Relaxed structures: Ga2AsI

In Ga2AsI, a fraction x of the Ga atoms was replaced by Al. Every composition used one cell of 12 atoms with 6 of these sites, and the atoms and the lattice relaxed.

Ga2AsI (Cm), relaxed in rVV10:
{"group": "Cm", "cell": {"a": 16.379, "b": 4.074, "c": 11.282, "beta": 108.83}, "sites": [["As", "2a", 0.0519, 0.5, 0.3229], ["As", "2a", 0.162, 0, 0.0569], ["As", "2a", 0.3705, 0.5, 0.356], ["Ga", "2a", 0.1072, 0.5, 0.1378], ["Ga", "2a", 0.1392, 0, 0.4294], ["Ga", "2a", 0.2518, 0.5, 0.449], ["Ga", "2a", 0.2725, 0.5, 0.6903], ["Ga", "2a", 0.2938, 0, 0.2405], ["Ga", "2a", 0.4591, 0, 0.9629], ["I", "2a", 0.1325, 0, 0.6777], ["I", "2a", 0.3317, 0.5, 0.9702], ["I", "2a", 0.4277, 0, 0.7064]]}
